Tetragonal Mg2HfZrCu4 from first principles

This crystal was built from Mg2HfZrRh4 (P4/mmm) by replacing Rh by Cu.

Structure relaxed by r2SCAN in our DFT code. Also run on that structure: the hybrid HSE06 (our DFT code). Relaxed separately: PBEsol (our DFT code).

Computing times, on virtual CPUs of a shared AMD EPYC server
Method | k-points | One run
r2SCAN (our DFT code) | 8×8×6 | 71 s on 1 CPU
PBEsol (our DFT code) | 8×8×6 | 40 s on 1 CPU
SCAN+rVV10 (VASP) | 8×8×6 | not given
SCAN (VASP) | 8×8×6 | not given
HSE06 (our DFT code) | 7×7×5 | 60 s on 6 CPUs
HSEsol+SOC (our DFT code) | 7×7×5 | 2 min on 16 CPUs
One run is the wall time to compute the 8-atom cell from scratch, at fixed geometry with those k-points, plus any analysis of its bands, orbitals and charges, which differs between methods.

The resistivity is only the part that phonons cause in a perfect, ordered crystal, by the Boltzmann equation with harmonic phonons and no thermal expansion. In tests, half of 74 compounds measured 1.1 to 2 times r2SCAN's value, or 1.2 to 2.1 times PBEsol's, in part from their defects. A quarter measured more, carbides often several times as much, and a few about a third less than was computed. Spin-orbit coupling is left out, and can matter with Hf: in tests with Ta, W, Re, Ir and Pt, leaving it out put the resistivity 4 to 36% low. The mean over directions is the inverse of the mean conductivity, and is near a polycrystal's value. HSE06 tends to make a metal's bands too wide and its moments too large, so a GGA is often nearer to measurement. The density of states is a broadened average over interpolated bands, and can be 20% or more from the value at the Fermi level itself.

The crystal is tetragonal (P4/mmm). Its primitive cell in POSCAR format:
Mg2HfZrCu4
1.0
4.4696 0 0
0 4.4696 0
0 0 6.3305
Mg Zr Cu Hf
2 1 4 1
Direct
0 0 0
0.5 0.5 0.5
0.5 0.5 0
0 0.5 0.2545
0 0.5 0.7455
0.5 0 0.2545
0.5 0 0.7455
0 0 0.5

At 0 K, r2SCAN finds no imaginary vibration in a supercell of 144 atoms.

Property | r2SCAN | HSE06 | PBEsol
Formation energy (eV/atom) | −0.165 | n/a | −0.160
Volume per atom (Å³) | 15.81 | n/a | 15.55
Resistivity from phonons at 300 K (mean over directions), in μΩ cm | 16.3 | n/a | 16.2
Bulk modulus (GPa) | n/a | n/a | 114
Density of states at E_F (states/eV per atom) | 0.42 | 0.33 | 0.44

It has no band gap in r2SCAN. It has none in HSE06 or HSEsol+SOC either.